Computed properties of GaAlNP (P-4m2)

The starting structure is that of GaP (F-43m), with 1/2 of the P replaced by N and 1/2 of the Ga replaced by Al in one ordered arrangement.

Structure relaxed by r2SCAN in our DFT code. Relaxed separately: PBEsol (our DFT code) and the machine-learned potential PET-OMat-S.

Computing times, on virtual CPUs of a shared AMD EPYC server
Method | k-points | One run
r2SCAN (our DFT code) | 10×10×4 | 61 s on 1 CPU
r2SCAN (VASP) | 10×10×4 | not given
PBEsol (our DFT code) | 10×10×4 | 31 s on 1 CPU
LAK (VASP) | 10×10×4 | not given
HSE06 (our DFT code) | 8×8×3 | 65 s on 2 CPUs
PET-OMat-S | n/a | under 1 s on 1 CPU
One run is the wall time to compute the 8-atom cell from scratch, at fixed geometry with those k-points, plus any analysis of its bands, orbitals and charges, which differs between methods.

The formation energy's elemental references include orthorhombic P. The hardness isn't simulated, but is estimated as 0.151 times the shear modulus, by Teter's empirical rule. In tests on known covalent crystals, that was typically within 20% of the measured hardness, and at times 50% off. It leaves out the hardening of real samples by alloying, dopants and other defects.

The crystal is tetragonal (P-4m2). Its primitive cell in JSON:
{"lattice_angstrom": [[3.5068, 0.0, 0.0], [0.0, 3.5068, 0.0], [0.0, 0.0, 9.8385]], "species": ["N", "N", "Al", "Al", "P", "P", "Ga", "Ga"], "fractional": [[0.0, 0.0, 0.7442], [0.0, 0.0, 0.2558], [0.5, 0.0, 0.3507], [0.0, 0.5, 0.6493], [0.5, 0.5, 0.5], [0.5, 0.5, 0.0], [0.0, 0.5, 0.1486], [0.5, 0.0, 0.8514]]}

At 0 K, r2SCAN finds no imaginary vibration at the zone centre.

Method | Formation energy (eV/atom) | Volume per atom (Å³) | Bulk modulus (GPa) | Vickers hardness estimate (GPa)
r2SCAN | −0.600 | 15.12 | n/a | n/a
PBEsol | −0.501 | 15.07 | 122 | 9.5
PET-OMat-S | −0.507 | 15.49 | 111 | 9.9

It has no band gap in r2SCAN, and the states at the Fermi level are mainly P p. LAK in the program VASP disagrees on the band gap, giving 0.25 eV.